Relaxed structures: GeSi2

In GeSi2, every Ge atom was replaced by C or Sn. Each began in the structure of GeSi2, and the atoms and the lattice relaxed within its symmetry.

GeSi2 (P3m1), relaxed in PBEsol:
{"group": "P3m1", "cell": {"a": 3.875, "c": 19.207}, "sites": [["Ge", "1b", "1/3", "2/3", 0.52], ["Ge", "1b", "1/3", "2/3", 0.9793], ["Ge", "1c", "2/3", "1/3", 0.1474], ["Ge", "1c", "2/3", "1/3", 0.8112], ["Si", "1b", "1/3", "2/3", 0.1904], ["Si", "1b", "1/3", "2/3", 0.3135], ["Si", "1b", "1/3", "2/3", 0.6457], ["Si", "1b", "1/3", "2/3", 0.854], ["Si", "1c", "2/3", "1/3", 0.0221], ["Si", "1c", "2/3", "1/3", 0.3539], ["Si", "1c", "2/3", "1/3", 0.477], ["Si", "1c", "2/3", "1/3", 0.6855]]}

CSi2 (P3m1), relaxed in PBEsol:
{"group": "P3m1", "cell": {"a": 3.181, "c": 17.269}, "sites": [["C", "1b", "1/3", "2/3", 0.5359], ["C", "1b", "1/3", "2/3", 0.9726], ["C", "1c", "2/3", "1/3", 0.1181], ["C", "1c", "2/3", "1/3", 0.8284], ["Si", "1b", "1/3", "2/3", 0.1532], ["Si", "1b", "1/3", "2/3", 0.2885], ["Si", "1b", "1/3", "2/3", 0.6453], ["Si", "1b", "1/3", "2/3", 0.8628], ["Si", "1c", "2/3", "1/3", 0.0081], ["Si", "1c", "2/3", "1/3", 0.367], ["Si", "1c", "2/3", "1/3", 0.5013], ["Si", "1c", "2/3", "1/3", 0.7189]]}

SnSi2 (P3m1), relaxed in PBEsol:
{"group": "P3m1", "cell": {"a": 4.086, "c": 20.318}, "sites": [["Si", "1b", "1/3", "2/3", 0.2016], ["Si", "1b", "1/3", "2/3", 0.3179], ["Si", "1b", "1/3", "2/3", 0.6443], ["Si", "1b", "1/3", "2/3", 0.853], ["Si", "1c", "2/3", "1/3", 0.0271], ["Si", "1c", "2/3", "1/3", 0.3525], ["Si", "1c", "2/3", "1/3", 0.4688], ["Si", "1c", "2/3", "1/3", 0.6778], ["Sn", "1b", "1/3", "2/3", 0.516], ["Sn", "1b", "1/3", "2/3", 0.9804], ["Sn", "1c", "2/3", "1/3", 0.1544], ["Sn", "1c", "2/3", "1/3", 0.8063]]}

SnSi2 (P3m1), held on the lattice of GeSi2, relaxed in PBEsol:
{"group": "P3m1", "cell": {"a": 3.875, "c": 19.201}, "sites": [["Si", "1b", "1/3", "2/3", 0.2038], ["Si", "1b", "1/3", "2/3", 0.3208], ["Si", "1b", "1/3", "2/3", 0.6463], ["Si", "1b", "1/3", "2/3", 0.852], ["Si", "1c", "2/3", "1/3", 0.0275], ["Si", "1c", "2/3", "1/3", 0.3516], ["Si", "1c", "2/3", "1/3", 0.4686], ["Si", "1c", "2/3", "1/3", 0.675], ["Sn", "1b", "1/3", "2/3", 0.5181], ["Sn", "1b", "1/3", "2/3", 0.9787], ["Sn", "1c", "2/3", "1/3", 0.1542], ["Sn", "1c", "2/3", "1/3", 0.8033]]}
